Relaxed structures: Co3NiSi4

A uniaxial stress strained Co3NiSi4 along [0001]. Positive strain is tensile. Indices refer to the conventional cell of the ordered crystal (R3). On the cubic axes of the simpler crystal in which Co and Ni aren't told apart, [0001] is of the type <111>. The atoms and the rest of the lattice relaxed, so that the only stress is the imposed one.

Co3NiSi4 (R3), relaxed in LDA (VASP):
{"group": "R3", "cell": {"a": 6.178, "c": 7.603}, "sites": [["Co", "9b", 0.0283, 0.7613, 0.6168], ["Ni", "3a", 0, 0, 0.1476], ["Si", "3a", 0, 0, 0.8412], ["Si", "9b", 0.102, 0.3959, 0.0536]]}

Co3NiSi4 (R3), -1.2% uniaxial strain along [0001], relaxed in LDA (VASP):
{"group": "R3", "cell": {"a": 6.199, "c": 7.512}, "sites": [["Co", "9b", 0.094, 0.6952, 0.0496], ["Ni", "3a", 0, 0, 0.8523], ["Si", "3a", 0, 0, 0.1592], ["Si", "9b", 0.0392, 0.271, 0.6132]]}

Co3NiSi4 (R3), +1.2% uniaxial strain along [0001], relaxed in LDA (VASP):
{"group": "R3", "cell": {"a": 6.158, "c": 7.694}, "sites": [["Co", "9b", 0.0281, 0.7617, 0.6166], ["Ni", "3a", 0, 0, 0.1476], ["Si", "3a", 0, 0, 0.8414], ["Si", "9b", 0.1024, 0.3961, 0.0537]]}

Co3NiSi4 (R3), +2.4% uniaxial strain along [0001], relaxed in LDA (VASP):
{"group": "R3", "cell": {"a": 6.138, "c": 7.786}, "sites": [["Co", "9b", 0.028, 0.7621, 0.6164], ["Ni", "3a", 0, 0, 0.1477], ["Si", "3a", 0, 0, 0.8416], ["Si", "9b", 0.1027, 0.3962, 0.0538]]}

Co3NiSi4 (R3), +2.4% uniaxial strain along [0001], other dimensions held, relaxed in LDA (VASP):
{"group": "R3", "cell": {"a": 6.178, "c": 7.786}, "sites": [["Co", "9b", 0.0273, 0.7616, 0.6167], ["Ni", "3a", 0, 0, 0.1471], ["Si", "3a", 0, 0, 0.8412], ["Si", "9b", 0.1027, 0.396, 0.0539]]}
